Orthorhombic TaNb3BiAsP2 from first principles

This crystal was modelled from TaNb3As2P2 (Pmm2; itself made from NbP by substitution) by making a 1 + 1 superlattice of As and Bi (100) planes (on the ordered crystal's own axes).

How was it computed?
The geometry is from PBEsol (VASP, 450 eV cutoff) under symmetry constraints. Values from the machine-learned potential PET-OMAD-S follow a separate relaxation.

Computing times, on virtual CPUs of a shared server
Method | k-points | One run
PBEsol (VASP) | 11×11×3 | 2.9 min on 1 CPU
rSCAN (VASP) | 11×11×3 | 4 min on 2 CPUs
PET-OMAD-S | n/a | under 1 s on 1 CPU
One run is the wall time to compute the 8-atom cell from scratch, at fixed geometry with those k-points, plus any analysis of its bands, orbitals and charges, which differs between methods.

The density of states is a broadened average over interpolated bands, and can be 20% or more from the value at the Fermi level itself. The formation energy's elemental references include orthorhombic P.

Where are the atoms?
{"space_group": "Pmm2 (No. 25)", "abc_angstrom": [3.433, 3.435, 11.957], "angles": [90, 90, 90], "sites": [["P", "1a", 0, 0, 0.9329], ["P", "1c", 0.5, 0, 0.1635], ["Bi", "1b", 0, 0.5, 0.667], ["As", "1d", 0.5, 0.5, 0.4016], ["Nb", "1c", 0.5, 0, 0.782], ["Nb", "1d", 0.5, 0.5, 0.0072], ["Nb", "1b", 0, 0.5, 0.2367], ["Ta", "1a", 0, 0, 0.4787]]}

What does the calculation predict?
Property | PBEsol | PET-OMAD-S
Formation energy (eV/atom) | −0.558 | −0.579
Volume per atom (Å³) | 17.62 | 17.71
Bulk modulus (GPa) | n/a | 159
Density of states within 0.4 eV of E_F (states/eV per atom) | 0.38 | n/a

It has no band gap in PBEsol, and the states at the Fermi level are mainly Nb d and Ta d.

What is known of its stability?
At 0 K, PET-OMAD-S finds no imaginary vibration in a supercell of 32 atoms.